Crystal record: Sn6BiAs3 (R-3m)

Sn6BiAs3 was modelled from Cd6PAs3 (R-3m; itself made from Cd3As2 by substitution) by replacing Cd by Sn, then replacing P by Bi.

How was it computed?
PBEsol: plane-wave DFT (VASP), gave the structure
PET-OMat-S: machine-learned potential, relaxed for itself

Computing times, on virtual CPUs of a shared Intel Xeon (Granite Rapids) server
Method | k-points | One run
PBEsol (VASP) | 5×5×5 | not given
r2SCAN+D3(BJ) (our DFT code) | 5×5×5 | 3.3 min on 2 CPUs
PET-OMat-S | n/a | under 1 s on 1 CPU
One run is the wall time to compute the 10-atom cell from scratch, at fixed geometry with those k-points, plus any analysis of its bands, orbitals and charges, which differs between methods.

A machine-learned potential finds that this structure, once disturbed, distorts and gains at least 70 meV per atom. The density of states is a broadened average over interpolated bands, and can be 20% or more from the value at the Fermi level itself. The orbitals' densities at the program's own Fermi level add up to more than the PBEsol density of states. Two such values in three are over 10% too low, and some by half. The k-mesh alone can make changes of about 3% in the density of states, so its trend here is hardly resolved. A review of the runs doubts the density of states from PBEsol (VASP) and r2SCAN+D3(BJ) (our DFT code), as the k-mesh, or the interpolation on it, may be too coarse.

Where are the atoms?
The crystal is trigonal (R-3m). Its primitive cell in JSON:
{"lattice_angstrom": [[4.9103, 2.835, 3.7756], [-4.9103, 2.835, 3.7756], [0.0, -5.67, 3.7756]], "species": ["Bi", "As", "As", "As", "Sn", "Sn", "Sn", "Sn", "Sn", "Sn"], "fractional": [[0.5, 0.5, 0.5], [0.0, 0.5, 0.0], [0.5, 0.0, 0.0], [0.0, 0.0, 0.5], [0.2461, 0.2461, 0.7772], [0.2461, 0.7772, 0.2461], [0.7539, 0.7539, 0.2228], [0.7539, 0.2228, 0.7539], [0.2228, 0.7539, 0.7539], [0.7772, 0.2461, 0.2461]]}

What does the calculation predict?
Method | Formation energy (eV/atom) | Volume per atom (Å³) | Bulk modulus (GPa) | Density of states at E_F (states/eV per atom)
PBEsol | 0.174 | 31.54 | n/a | 0.28
PET-OMat-S | 0.162 | 33.33 | 34 | n/a

It has no band gap in PBEsol, and the states at the Fermi level are mainly Sn p and As p. With 7×7×7 k-points in place of 5×5×5, PBEsol gives a density of states at E_F of 0.34 states/eV per atom.

What is known of its stability?
At 0 K, PET-OMat-S finds it unstable, with imaginary vibration in a supercell of 80 atoms (down to 30i cm⁻¹). In PBEsol it is unstable against its elements.